Relaxed structures: SrMg2Hg2

Biaxial strain was applied to SrMg2Hg2 in the (100) plane. Positive strain is tensile. Indices refer to the conventional cell of the ordered crystal (I4/mmm). The atoms and the rest of the lattice relaxed, so that the only stress is the imposed one.

SrMg2Hg2 (I4/mmm), relaxed in r2SCAN (our DFT code):
{"group": "I4/mmm", "cell": {"a": 4.535, "c": 12.799}, "sites": [["Hg", "4e", 0, 0, 0.3868], ["Mg", "4d", 0, 0.5, 0.25], ["Sr", "2a", 0, 0, 0]]}

SrMg2Hg2 (I4/mmm), relaxed in BLYP (VASP):
{"group": "I4/mmm", "cell": {"a": 4.643, "c": 13.234}, "sites": [["Hg", "4e", 0, 0, 0.3832], ["Mg", "4d", 0, 0.5, 0.25], ["Sr", "2a", 0, 0, 0]]}

SrMg2Hg2 (I4/mmm), +0.8% biaxial strain in the (100) plane, relaxed in r2SCAN (our DFT code) (doubtful: the k-mesh, or the interpolation on it, may be too coarse):
{"group": "Immm", "cell": {"a": 4.475, "b": 4.572, "c": 12.903}, "sites": [["Hg", "4i", 0, 0, 0.3873], ["Mg", "4j", 0, 0.5, 0.2518], ["Sr", "2a", 0, 0, 0]]}

SrMg2Hg2 (I4/mmm), +0.8% biaxial strain in the (100) plane, relaxed in PBEsol (our DFT code) (doubtful: the k-mesh, or the interpolation on it, may be too coarse):
{"group": "Immm", "cell": {"a": 4.432, "b": 4.53, "c": 12.871}, "sites": [["Hg", "4i", 0, 0, 0.3884], ["Mg", "4j", 0, 0.5, 0.2519], ["Sr", "2a", 0, 0, 0]]}

SrMg2Hg2 (I4/mmm), +0.8% biaxial strain in the (100) plane, relaxed in HISS (our DFT code) (doubtful: the k-mesh, or the interpolation on it, may be too coarse):
{"group": "Immm", "cell": {"a": 4.531, "b": 4.594, "c": 13.076}, "sites": [["Hg", "4i", 0, 0, 0.3886], ["Mg", "4j", 0, 0.5, 0.251], ["Sr", "2a", 0, 0, 0]]}

SrMg2Hg2 (I4/mmm), +0.8% biaxial strain in the (100) plane, relaxed in HSE06 (our DFT code) (doubtful: the k-mesh, or the interpolation on it, may be too coarse):
{"group": "Immm", "cell": {"a": 4.53, "b": 4.595, "c": 13.073}, "sites": [["Hg", "4i", 0, 0, 0.388], ["Mg", "4j", 0, 0.5, 0.2511], ["Sr", "2a", 0, 0, 0]]}

SrMg2Hg2 (I4/mmm), +1.6% biaxial strain in the (100) plane, relaxed in r2SCAN (our DFT code) (doubtful: the k-mesh, or the interpolation on it, may be too coarse):
{"group": "Immm", "cell": {"a": 4.402, "b": 4.608, "c": 13.005}, "sites": [["Hg", "4i", 0, 0, 0.3877], ["Mg", "4j", 0, 0.5, 0.2538], ["Sr", "2a", 0, 0, 0]]}

SrMg2Hg2 (I4/mmm), +1.6% biaxial strain in the (100) plane, relaxed in PBEsol (our DFT code) (doubtful: the k-mesh, or the interpolation on it, may be too coarse):
{"group": "Immm", "cell": {"a": 4.348, "b": 4.566, "c": 12.973}, "sites": [["Hg", "4i", 0, 0, 0.3889], ["Mg", "4j", 0, 0.5, 0.2544], ["Sr", "2a", 0, 0, 0]]}

SrMg2Hg2 (I4/mmm), +1.6% biaxial strain in the (100) plane, relaxed in HISS (our DFT code) (doubtful: the k-mesh, or the interpolation on it, may be too coarse):
{"group": "Immm", "cell": {"a": 4.498, "b": 4.631, "c": 13.18}, "sites": [["Hg", "4i", 0, 0, 0.3888], ["Mg", "4j", 0, 0.5, 0.2522], ["Sr", "2a", 0, 0, 0]]}

SrMg2Hg2 (I4/mmm), +1.6% biaxial strain in the (100) plane, relaxed in HSE06 (our DFT code) (doubtful: the k-mesh, or the interpolation on it, may be too coarse):
{"group": "Immm", "cell": {"a": 4.498, "b": 4.632, "c": 13.177}, "sites": [["Hg", "4i", 0, 0, 0.3882], ["Mg", "4j", 0, 0.5, 0.2523], ["Sr", "2a", 0, 0, 0]]}

SrMg2Hg2 (I4/mmm), +2.4% biaxial strain in the (100) plane, relaxed in r2SCAN (our DFT code) (doubtful: the k-mesh, or the interpolation on it, may be too coarse):
{"group": "Immm", "cell": {"a": 4.3, "b": 4.644, "c": 13.107}, "sites": [["Hg", "4i", 0, 0, 0.3881], ["Mg", "4j", 0, 0.5, 0.2567], ["Sr", "2a", 0, 0, 0]]}

SrMg2Hg2 (I4/mmm), +2.4% biaxial strain in the (100) plane, relaxed in PBEsol (our DFT code) (doubtful: the k-mesh, or the interpolation on it, may be too coarse):
{"group": "Immm", "cell": {"a": 4.251, "b": 4.602, "c": 13.075}, "sites": [["Hg", "4i", 0, 0, 0.3893], ["Mg", "4j", 0, 0.5, 0.2572], ["Sr", "2a", 0, 0, 0]]}

SrMg2Hg2 (I4/mmm), +2.4% biaxial strain in the (100) plane, relaxed in BLYP (VASP) (doubtful: the k-mesh, or the interpolation on it, may be too coarse):
{"group": "Immm", "cell": {"a": 4.442, "b": 4.754, "c": 13.561}, "sites": [["Hg", "4i", 0, 0, 0.384], ["Mg", "4j", 0, 0.5, 0.2568], ["Sr", "2a", 0, 0, 0]]}

SrMg2Hg2 (I4/mmm), +2.4% biaxial strain in the (100) plane, relaxed in HISS (our DFT code) (doubtful: the k-mesh, or the interpolation on it, may be too coarse):
{"group": "Immm", "cell": {"a": 4.33, "b": 4.667, "c": 13.284}, "sites": [["Hg", "4i", 0, 0, 0.3901], ["Mg", "4j", 0, 0.5, 0.2572], ["Sr", "2a", 0, 0, 0]]}

SrMg2Hg2 (I4/mmm), +2.4% biaxial strain in the (100) plane, relaxed in HSE06 (our DFT code) (doubtful: the k-mesh, or the interpolation on it, may be too coarse):
{"group": "Immm", "cell": {"a": 4.34, "b": 4.668, "c": 13.28}, "sites": [["Hg", "4i", 0, 0, 0.3894], ["Mg", "4j", 0, 0.5, 0.2572], ["Sr", "2a", 0, 0, 0]]}

SrMg2Hg2 (I4/mmm), +2.4% biaxial strain in the (100) plane, other dimensions held, relaxed in r2SCAN (our DFT code):
{"group": "Immm", "cell": {"a": 4.535, "b": 4.644, "c": 13.107}, "sites": [["Hg", "4i", 0, 0, 0.3871], ["Mg", "4j", 0, 0.5, 0.2519], ["Sr", "2a", 0, 0, 0]]}

SrMg2Hg2 (I4/mmm), +2.4% biaxial strain in the (100) plane, other dimensions held, relaxed in PBEsol (our DFT code):
{"group": "Immm", "cell": {"a": 4.494, "b": 4.602, "c": 13.075}, "sites": [["Hg", "4i", 0, 0, 0.3883], ["Mg", "4j", 0, 0.5, 0.252], ["Sr", "2a", 0, 0, 0]]}

SrMg2Hg2 (I4/mmm), +2.4% biaxial strain in the (100) plane, other dimensions held, relaxed in HISS (our DFT code):
{"group": "Immm", "cell": {"a": 4.558, "b": 4.667, "c": 13.284}, "sites": [["Hg", "4i", 0, 0, 0.3885], ["Mg", "4j", 0, 0.5, 0.2517], ["Sr", "2a", 0, 0, 0]]}

SrMg2Hg2 (I4/mmm), +2.4% biaxial strain in the (100) plane, other dimensions held, relaxed in HSE06 (our DFT code):
{"group": "Immm", "cell": {"a": 4.559, "b": 4.668, "c": 13.28}, "sites": [["Hg", "4i", 0, 0, 0.3879], ["Mg", "4j", 0, 0.5, 0.2517], ["Sr", "2a", 0, 0, 0]]}
